Orthorhombic Mg2RuZn from first principles

This crystal was modelled from Mg2RuIn (Imm2) by replacing In by Zn.

r2SCAN: meta-GGA DFT (our DFT code), gave the structure
PBEsol: plane-wave DFT (our DFT code), relaxed for itself

Computing times, on virtual CPUs of a shared AMD EPYC server
Method | k-points | One run
r2SCAN (our DFT code) | 11×11×11 | 60 s on 1 CPU
PBEsol (our DFT code) | 11×11×11 | 50 s on 1 CPU
SCAN (GPAW) | 11×11×11 | not given
HSE06 (our DFT code) | 9×9×9 | 95 s on 4 CPUs
PBEsol+DMFT (w2dynamics) | 12×12×12 | not given
One run is the wall time to compute the 4-atom cell from scratch, at fixed geometry with those k-points, plus any analysis of its bands, orbitals and charges, which differs between methods. DMFT's k-points and times are for primitive cells, which can have fewer atoms, and one run covers its bands and all the iterations of its loop.

The plasma energy is the unscreened one, from the bands' slopes on the Fermi surface, which was sampled on a fine grid of its own, and not on the k-mesh. It is not the plasmon's energy, which is shifted by transitions between bands. Among metals that have been measured, Drude fits to optical data mostly come within 10% of such values for simple and noble metals. They are up to about 40% lower for transition metals and their compounds, and lower still for strongly correlated ones. The mean over directions is a root mean square. The resistivity is only the part that phonons cause in a perfect, ordered crystal, by the Boltzmann equation with harmonic phonons and no thermal expansion. In tests, half of 74 compounds measured 1.1 to 2 times r2SCAN's value, or 1.2 to 2.1 times PBEsol's, in part from their defects. A quarter measured more, carbides often several times as much, and a few about a third less than was computed. The mean over directions is the inverse of the mean conductivity, and is near a polycrystal's value.

The crystal is orthorhombic (Imm2). Its primitive cell in extended XYZ format, in Å:
4
Lattice="-3.4439 0 0 0 4.2011 0 1.7219 -2.1005 -4.3361" pbc="T T T"
Mg -1.722 2.101 -4.268
Mg -1.722 0 -2.261
Ru -1.722 2.101 -0.102
Zn 0 2.101 -2.052

Property | r2SCAN | PBEsol
Formation energy (eV/atom) | −0.070 | −0.024
Volume per atom (Å³) | 15.68 | 15.55
Resistivity from phonons at 300 K (mean over directions), in μΩ cm | 20.0 | 20.1
Drude plasma energy (mean over directions), in eV | 4.60 | 4.54

It has no band gap in r2SCAN. It has none in HSE06 either. Local-orbital rev-vdW-DF2 in the program CP2K has no result, as it failed a test of convergence. The machine-learned potential SevenNet-0 has no result, as it relaxes the parent to another structure. Dynamical mean-field theory (PBEsol+DMFT in w2dynamics; U = 4.7 eV and J = 0.62 eV on Ru d) describes the paramagnet at 600 K. Such results depend on U and J. The paramagnet is a Fermi liquid. It has a mass enhancement of 1.1 and no large unscreened d moment.

At 0 K, r2SCAN finds no imaginary vibration in a supercell of 256 atoms.